Relaxed structures: Ga3AlP4

Biaxial strain was applied to Ga3AlP4 in the (001) plane. Positive strain is tensile. Indices refer to the conventional cell of the ordered crystal (Cm). On the hexagonal axes of the simpler crystal in which Al and Ga aren't told apart, (001) is of the type {10-11}. The atoms and the rest of the lattice relaxed, so that the only stress is the imposed one.

Ga3AlP4 (Cm), relaxed in PBE (Quantum ESPRESSO):
{"group": "Cm", "cell": {"a": 14.454, "b": 3.887, "c": 6.727, "beta": 117.72}, "sites": [["Al", "2a", 0.0005, 0, 0.3334], ["Ga", "2a", 0, 0.5, 0.8335], ["Ga", "2a", 0.2498, 0, 0.9169], ["Ga", "2a", 0.25, 0.5, 0.4164], ["P", "2a", 0.0627, 0, 0.7288], ["P", "2a", 0.0627, 0.5, 0.2301], ["P", "2a", 0.3128, 0, 0.6463], ["P", "2a", 0.3135, 0.5, 0.1466]]}

Ga3AlP4 (Cm), -1.5% biaxial strain in the (001) plane, relaxed in PBE (Quantum ESPRESSO):
{"group": "Cm", "cell": {"a": 14.237, "b": 3.828, "c": 6.751, "beta": 116.96}, "sites": [["Al", "2a", 0.0006, 0, 0.3344], ["Ga", "2a", 0.2498, 0, 0.9179], ["Ga", "2a", 0.25, 0.5, 0.4174], ["Ga", "2a", 0.5, 0, 0.8342], ["P", "2a", 0.0627, 0.5, 0.227], ["P", "2a", 0.0627, 0, 0.7261], ["P", "2a", 0.3127, 0, 0.6475], ["P", "2a", 0.3135, 0.5, 0.1476]]}

Ga3AlP4 (Cm), +1.5% biaxial strain in the (001) plane, relaxed in PBE (Quantum ESPRESSO):
{"group": "Cm", "cell": {"a": 14.403, "b": 3.945, "c": 6.705, "beta": 116.45}, "sites": [["Al", "2a", 0.0003, 0, 0.668], ["Ga", "2a", 0, 0.5, 0.167], ["Ga", "2a", 0.2497, 0, 0.5838], ["Ga", "2a", 0.2499, 0.5, 0.0846], ["P", "2a", 0.0628, 0, 0.394], ["P", "2a", 0.0628, 0.5, 0.8922], ["P", "2a", 0.3129, 0, 0.9808], ["P", "2a", 0.3136, 0.5, 0.4817]]}

Ga3AlP4 (Cm), +3% biaxial strain in the (001) plane, relaxed in PBE (Quantum ESPRESSO):
{"group": "Cm", "cell": {"a": 14.353, "b": 4.003, "c": 6.685, "beta": 115.15}, "sites": [["Al", "2a", 0.0002, 0, 0.6683], ["Ga", "2a", 0.2497, 0, 0.5849], ["Ga", "2a", 0.2498, 0.5, 0.0857], ["Ga", "2a", 0.5, 0, 0.1674], ["P", "2a", 0.0629, 0, 0.3913], ["P", "2a", 0.0629, 0.5, 0.8892], ["P", "2a", 0.3129, 0, 0.9822], ["P", "2a", 0.3136, 0.5, 0.483]]}

Ga3AlP4 (Cm), +3% biaxial strain in the (001) plane, other dimensions held, relaxed in PBE (Quantum ESPRESSO):
{"group": "Cm", "cell": {"a": 14.598, "b": 4.003, "c": 6.772, "beta": 116.25}, "sites": [["Al", "2a", 0.0003, 0, 0.6678], ["Ga", "2a", 0.0001, 0.5, 0.167], ["Ga", "2a", 0.2498, 0, 0.5839], ["Ga", "2a", 0.2499, 0.5, 0.0846], ["P", "2a", 0.0627, 0.5, 0.8916], ["P", "2a", 0.0628, 0, 0.3939], ["P", "2a", 0.3129, 0, 0.9812], ["P", "2a", 0.3136, 0.5, 0.482]]}
